Relaxed structures: Cu2CdSnSe4

The Cd and Sn atoms of Cu2CdSnSe4 were arranged in different patterns on the sites that they share. All patterns used one cell of 16 atoms with 4 of these sites, and the atoms and the lattice relaxed.

Cu2CdSnSe4 (Amm2), relaxed in r2SCAN (VASP):
{"group": "Amm2", "cell": {"a": 4.188, "b": 8.236, "c": 11.487}, "sites": [["Cd", "2a", 0, 0, 0.0122], ["Cu", "4e", 0.5, 0.2472, 0.25], ["Se", "2b", 0.5, 0, 0.142], ["Se", "2b", 0.5, 0, 0.6392], ["Se", "4d", 0, 0.2453, 0.8584], ["Sn", "2a", 0, 0, 0.4898]]}

Cu2CdSnSe4 (Amm2), relaxed in PBEsol (GPAW):
{"group": "Amm2", "cell": {"a": 4.148, "b": 8.175, "c": 11.414}, "sites": [["Cd", "2a", 0, 0, 0.011], ["Cu", "4e", 0.5, 0.2467, 0.2504], ["Se", "2b", 0.5, 0, 0.1416], ["Se", "2b", 0.5, 0, 0.6419], ["Se", "4d", 0, 0.2426, 0.8571], ["Sn", "2a", 0, 0, 0.4904]]}
